NiCuAl (Amm2)

NiCuAl was derived from NiZnGa (Amm2) by replacing Zn by Cu, then replacing Ga by Al.

How was it computed?
The DFT code relaxed the cell in r2SCAN, with the DFT code's soft PAW datasets, plane waves to 500 eV, Gaussian smearing of 0.1 eV. A copy was also relaxed with PBEsol and the machine-learned potential SevenNet-l3i5.

Computing times, on virtual CPUs of a shared AMD EPYC server
Method | k-points | One run
r2SCAN | 9×8×8 | 69 s on 1 CPU
PBEsol | 9×8×8 | 45 s on 1 CPU
r2SCAN (second run) | 9×8×8 | 56 s on 1 CPU
SevenNet-l3i5 | n/a | under 1 s on 1 CPU
One run is the wall time to compute the 6-atom cell from scratch, at fixed geometry with those k-points, plus any analysis of its bands, orbitals and charges, which differs between methods.

The properties listed below are for a state with no moment on Ni. The density of states is a broadened average over interpolated bands, and can be 20% or more from the value at the Fermi level itself.

What does the calculation predict?
Property | r2SCAN | PBEsol | SevenNet-l3i5
Formation energy (eV/atom) | −0.201 | −0.209 | −0.259
Volume per atom (Å³) | 13.84 | 13.71 | 14.21
Bulk modulus (GPa) | n/a | 134 | 120
Density of states at E_F (states/eV per atom) | 0.35 | 0.37 | n/a
Shear modulus (GPa) | n/a | 60 | 51
Debye temperature from elasticity (K) | n/a | 437 | 406
Highest phonon at Γ (cm⁻¹) | 379 | 381 | 405

It has no band gap in r2SCAN.

What is known of its stability?
At 0 K, r2SCAN finds no imaginary vibration at the zone centre.

Where are the atoms?
{"space_group": "Amm2 (No. 38)", "abc_angstrom": [4.039, 4.997, 8.228], "angles": [90, 90, 90], "sites": [["Ni", "4d", 0, 0.2483, 0.0004], ["Cu", "2a", 0, 0, 0.7475], ["Cu", "2b", 0.5, 0, 0.5558], ["Al", "2a", 0, 0, 0.2527], ["Al", "2b", 0.5, 0, 0.948]]}